Triclinic Be3Zn3Si5GeAs12 from first principles

This crystal was modelled from BeZnSi2As4 (I-4) by rearranging the Be and Zn atoms into a pattern of space group C2, then replacing 16.7% of the Si by Ge in an ordered pattern.

How was it computed?
The geometry is from r2SCAN (VASP, 500 eV cutoff). Single-point runs followed with the hybrid HSE06 (VASP).

Computing times, on virtual CPUs of a shared Intel Xeon server
Method | k-points | One run
r2SCAN (VASP) | 4×4×4 | not given
r2SCAN (GPAW) | 4×4×4 | 74 min on 8 CPUs
HSE06 (VASP) | 2×2×2 | not given
One run is the wall time to compute the 24-atom cell from scratch, at fixed geometry with those k-points, plus any analysis of its bands, orbitals and charges, which differs between methods.

Where are the atoms?
The crystal is triclinic (P1). Its primitive cell in POSCAR format:
Be3Zn3Si5GeAs12
1.0
2.7406 2.7422 -5.4206
2.7416 2.7402 5.4201
5.4841 -10.9667 0.0025
Be Zn Ge Si As
3 3 1 5 12
Direct
0.9981 0.997 0.9979
0.336 0.3339 0.6666
0.4173 0.915 0.8322
0.6668 0.6676 0.336
0.0868 0.5877 0.166
0.748 0.2466 0.5016
0.4941 0.4945 0.99
0.8403 0.8383 0.6767
0.1648 0.1679 0.3328
0.9164 0.4139 0.8321
0.2528 0.7542 0.5098
0.5802 0.0824 0.1581
0.5342 0.2725 0.8195
0.8815 0.6342 0.5101
0.2056 0.9701 0.1611
0.6304 0.8836 0.9904
0.9758 0.2103 0.6707
0.2874 0.5453 0.342
0.7031 0.4547 0.1627
0.0554 0.7972 0.8423
0.3642 0.1273 0.5042
0.1127 0.3562 0.9959
0.4598 0.7045 0.6758
0.7884 0.0452 0.3254

What does the calculation predict?
Band gap (eV): r2SCAN gives 1.30, HSE06 gives 1.71
Formation energy (eV/atom): r2SCAN gives −0.272
Volume per atom (Å³): r2SCAN gives 20.37
Harmonic-mean hole mass (m_e): r2SCAN gives 0.23

In r2SCAN the gap is nearly direct in this ordered cell; the valence edge is mainly As p.

What is known of its stability?
At 0 K, the machine-learned potential PET-MAD-S 1.6 finds no imaginary vibration at the zone centre.